Mg2Ir3Zn3 (Amm2)

The starting structure is a calculated one from the Alexandria database (agm005579335).

Method
r2SCAN: meta-GGA DFT (our DFT code), gave the structure
PBEsol: plane-wave DFT (our DFT code), relaxed for itself

Computing times, on virtual CPUs of a shared AMD EPYC server
Method | k-points | One run
r2SCAN (our DFT code) | 13×6×6 | 2.6 min on 1 CPU
PBEsol (our DFT code) | 13×6×6 | 85 s on 1 CPU
r2SCAN+SOC (our DFT code) | 13×6×6 | 4.2 min on 8 CPUs
HSE06 (our DFT code) | 11×5×5 | 1.8 min on 6 CPUs
One run is the wall time to compute the 8-atom cell from scratch, at fixed geometry with those k-points, plus any analysis of its bands, orbitals and charges, which differs between methods.

The resistivity is only the part that phonons cause in a perfect, ordered crystal, by the Boltzmann equation with harmonic phonons and no thermal expansion. In tests, half of 74 compounds measured 1.1 to 2 times r2SCAN's value, or 1.2 to 2.1 times PBEsol's, in part from their defects. A quarter measured more, carbides often several times as much, and a few about a third less than was computed. Spin-orbit coupling is left out, and can matter with Ir: in tests with Ta, W, Re, Ir and Pt, leaving it out put the resistivity 4 to 36% low. The mean over directions is the inverse of the mean conductivity, and is near a polycrystal's value.

Properties
Formation energy (eV/atom): r2SCAN gives −0.302, PBEsol gives −0.230
Volume per atom (Å³): r2SCAN gives 14.86, PBEsol gives 14.72
Resistivity from phonons at 300 K (mean over directions), in μΩ cm: r2SCAN gives 20.01, PBEsol gives 20.41
Bulk modulus (GPa): PBEsol gives 158

It has no band gap in r2SCAN, and the states at the Fermi level are mainly Ir d. It has none in HSE06 either. VdW-DF2 in the program VASP disagrees on the volume per atom, giving 16.62 Å³.

Stability
At 0 K, r2SCAN finds no imaginary vibration in a supercell of 160 atoms.

Structure
data_Mg2Ir3Zn3
_symmetry_space_group_name_H-M 'Amm2'
_symmetry_Int_Tables_number 38
_cell_length_a 2.866
_cell_length_b 11.837
_cell_length_c 7.007
_cell_angle_alpha 90
_cell_angle_beta 90
_cell_angle_gamma 90
loop_
_atom_site_label
_atom_site_fract_x
_atom_site_fract_y
_atom_site_fract_z
Mg1 0 0.1241 0.0008
Zn1 0 0 0.6216
Zn2 0 0.1682 0.3725
Ir1 0.5 0 0.2578
Ir2 0.5 0.3165 0.1835